Computed properties of LiAlSn2P4 (I-4)

The starting structure is that of ZnSnP2 (I-42d), with Zn replaced by equal parts of Li and Al in one ordered arrangement.

How was it computed?
The geometry is from PBE (GPAW, 550 eV cutoff) under symmetry constraints. Single-point runs followed with the hybrid HSE06@PBE (GPAW) and r2SCAN (VASP). Values from the machine-learned potential PET-OMat-S follow a separate relaxation.

Computing times, on virtual CPUs of a shared server
Method | k-points | One run
PBE (GPAW) | 6×6×6 | 2 min on 2 CPUs
r2SCAN (VASP) | 6×6×6 | not given
HSE06@PBE (GPAW) | 3×3×3 | 98 s on 2 CPUs
PET-OMat-S | n/a | under 1 s on 1 CPU
One run is the wall time to compute the 8-atom cell from scratch, at fixed geometry with those k-points, plus any analysis of its bands, orbitals and charges, which differs between methods.

The formation energy's elemental references include orthorhombic P.

Where are the atoms?
{"space_group": "I-4 (No. 82)", "abc_angstrom": [5.707, 5.707, 11.532], "angles": [90, 90, 90], "sites": [["Li", "2a", 0, 0, 0], ["Al", "2c", 0, 0.5, 0.25], ["P", "8g", 0.2303, 0.2533, 0.1255], ["Sn", "2d", 0.5, 0, 0.25], ["Sn", "2b", 0, 0, 0.5]]}

Li has 4 P at 2.43 Å; Al has 4 P at 2.40 Å; Sn has 4 P at 2.54 to 2.55 Å.

What is known of its stability?
At 0 K, PET-OMat-S finds no imaginary vibration in a supercell of 64 atoms.

What does the calculation predict?
Band gap (eV): PBE gives 1.13, HSE06@PBE gives 1.83, r2SCAN gives 1.45
Formation energy (eV/atom): PBE gives −0.305, PET-OMat-S gives −0.298
Volume per atom (Å³): PBE gives 23.48, PET-OMat-S gives 23.39
Bulk modulus (GPa): PET-OMat-S gives 53
Harmonic-mean hole mass (m_e): PBE gives 0.29

In PBE the gap is nearly direct; the valence edge is mainly P p; the conduction edge is mainly Sn s, P p and P s.